Crystal record: Zr5C2N3 (I4/mmm)

This crystal was built from Hf5C2N3 (I4/mmm; itself made from HfN by substitution) by replacing Hf by Zr.

The geometry is from PBEsol (VASP, 520 eV cutoff) under symmetry constraints. Values from the machine-learned potential MACE-MPA-0 follow a separate relaxation.

Computing times, on virtual CPUs of a shared server
Method | k-points | One run
PBEsol (VASP) | 9×9×9 | 2.6 min on 4 CPUs
revTPSS (VASP) | 9×9×9 | 6.2 min on 6 CPUs
MACE-MPA-0 | n/a | under 1 s on 1 CPU
One run is the wall time to compute the 10-atom cell from scratch, at fixed geometry with those k-points, plus any analysis of its bands, orbitals and charges, which differs between methods.

The density of states is a broadened average over interpolated bands, and can be 20% or more from the value at the Fermi level itself. The formation energy's elemental references include diamond-cubic C.

The crystal is tetragonal (I4/mmm). Its primitive cell in extended XYZ format, in Å:
10
Lattice="0 0 -3.2541 0 -3.2541 0 -11.5188 1.6271 -1.6271" pbc="T T T"
C -6.945 0 -3.254
C -4.574 -1.627 -1.627
N -9.248 -1.627 -1.627
N 0 -1.627 -1.627
N -2.27 0 -3.254
Zr -4.605 0 -3.254
Zr -6.913 -1.627 -1.627
Zr -9.208 0 -3.254
Zr 0 0 0
Zr -2.311 -1.627 -1.627

Formation energy (eV/atom): PBEsol gives −1.574, MACE-MPA-0 gives −1.426
Volume per atom (Å³): PBEsol gives 12.20, MACE-MPA-0 gives 12.62
Bulk modulus (GPa): MACE-MPA-0 gives 256
Density of states at E_F (states/eV per atom): PBEsol gives 0.27

It has no band gap in PBEsol, and the states at the Fermi level are mainly Zr d.

At 0 K, MACE-MPA-0 finds no imaginary vibration in a supercell of 40 atoms.